Computed properties of Sn2NCl (R-3m)

Sn2NCl was built from Pb2NCl (R-3m; itself made from PbS by substitution) by replacing Pb by Sn.

How was it computed?
PBE: plane-wave DFT (GPAW), gave the structure
PET-OMAD-S: machine-learned potential, relaxed for itself

Computing times, on virtual CPUs of a shared server
Method | k-points | One run
PBE (GPAW) | 12×12×12 | 4.1 min on 8 CPUs
PET-OMAD-S | n/a | under 1 s on 1 CPU
One run is the wall time to compute the 4-atom cell from scratch, at fixed geometry with those k-points, plus any analysis of its bands, orbitals and charges, which differs between methods.

A machine-learned potential finds that this structure, once disturbed, distorts and gains at least 227 meV per atom. The density of states is a broadened average over interpolated bands, and can be 20% or more from the value at the Fermi level itself. The Fermi velocity is from interpolated bands, which at times puts it 10 to 20% too low.

Where are the atoms?
data_Sn2NCl
_symmetry_space_group_name_H-M 'R-3m'
_symmetry_Int_Tables_number 166
_cell_length_a 3.606
_cell_length_b 3.606
_cell_length_c 22.273
_cell_angle_alpha 90
_cell_angle_beta 90
_cell_angle_gamma 120
loop_
_atom_site_label
_atom_site_fract_x
_atom_site_fract_y
_atom_site_fract_z
N1 0 0 0.5
Cl1 0 0 0
Sn1 0 0 0.229

What is known of its stability?
At 0 K, local-orbital LDA in the program SIESTA finds no imaginary vibration at the zone centre, though PET-OMAD-S finds it unstable, with imaginary vibration at the zone centre (down to 46i cm⁻¹). In PBE it is unstable against its elements.

What does the calculation predict?
Property | PBE | PET-OMAD-S
Formation energy (eV/atom) | 0.041 | −0.051
Volume per atom (Å³) | 20.90 | 19.78
Bulk modulus (GPa) | n/a | 60
Density of states at E_F (states/eV per atom) | 0.22 | n/a
Shear modulus (GPa) | n/a | 20
Debye temperature from elasticity (K) | n/a | 223
Highest phonon at Γ (cm⁻¹) | n/a | 198
Mean Fermi velocity (10⁵ m/s) | 5.3 | n/a

It has no band gap in PBE, and the states at the Fermi level are mainly Sn p, Sn s and N p. Local-orbital LDA in the program SIESTA disagrees on the formation energy, giving −0.408 eV/atom.